Relaxed structures: In4P3As

Biaxial strain was applied to In4P3As in the (0001) plane. Positive strain is tensile. Indices refer to the conventional cell of the ordered crystal (R3m). On the cubic axes of the simpler crystal in which P and As aren't told apart, (0001) is of the type {111}. The atoms and the rest of the lattice relaxed, so that the only stress is the imposed one.

In4P3As (R3m), -2% biaxial strain in the (0001) plane, relaxed in PBEsol (VASP):
{"group": "R3m", "cell": {"a": 4.11, "c": 41.611}, "sites": [["As", "3a", 0, 0, 0.4383], ["In", "3a", 0, 0, 0.2501], ["In", "3a", 0, 0, 0.5013], ["In", "3a", 0, 0, 0.7477], ["In", "3a", 0, 0, 0.999], ["P", "3a", 0, 0, 0.189], ["P", "3a", 0, 0, 0.6867], ["P", "3a", 0, 0, 0.9379]]}

In4P3As (R3m), -1% biaxial strain in the (0001) plane, relaxed in PBEsol (VASP):
{"group": "R3m", "cell": {"a": 4.152, "c": 41.35}, "sites": [["As", "3a", 0, 0, 0.4381], ["In", "3a", 0, 0, 0.2504], ["In", "3a", 0, 0, 0.5016], ["In", "3a", 0, 0, 0.7479], ["In", "3a", 0, 0, 0.9992], ["P", "3a", 0, 0, 0.1888], ["P", "3a", 0, 0, 0.6865], ["P", "3a", 0, 0, 0.9376]]}

In4P3As (R3m), +1% biaxial strain in the (0001) plane, relaxed in PBEsol (VASP):
{"group": "R3m", "cell": {"a": 4.236, "c": 40.851}, "sites": [["As", "3a", 0, 0, 0.4376], ["In", "3a", 0, 0, 0.2508], ["In", "3a", 0, 0, 0.502], ["In", "3a", 0, 0, 0.7484], ["In", "3a", 0, 0, 0.9997], ["P", "3a", 0, 0, 0.1883], ["P", "3a", 0, 0, 0.686], ["P", "3a", 0, 0, 0.9372]]}

In4P3As (R3m), +2% biaxial strain in the (0001) plane, relaxed in PBEsol (VASP):
{"group": "R3m", "cell": {"a": 4.278, "c": 40.612}, "sites": [["As", "3a", 0, 0, 0.4373], ["In", "3a", 0, 0, 0.251], ["In", "3a", 0, 0, 0.5022], ["In", "3a", 0, 0, 0.7486], ["In", "3a", 0, 0, 0.9999], ["P", "3a", 0, 0, 0.1881], ["P", "3a", 0, 0, 0.6859], ["P", "3a", 0, 0, 0.937]]}

In4P3As (R3m), +2% biaxial strain in the (0001) plane, other dimensions held, relaxed in PBEsol (VASP):
{"group": "R3m", "cell": {"a": 4.278, "c": 41.096}, "sites": [["As", "3a", 0, 0, 0.4375], ["In", "3a", 0, 0, 0.2508], ["In", "3a", 0, 0, 0.502], ["In", "3a", 0, 0, 0.7485], ["In", "3a", 0, 0, 0.9997], ["P", "3a", 0, 0, 0.1883], ["P", "3a", 0, 0, 0.686], ["P", "3a", 0, 0, 0.9372]]}
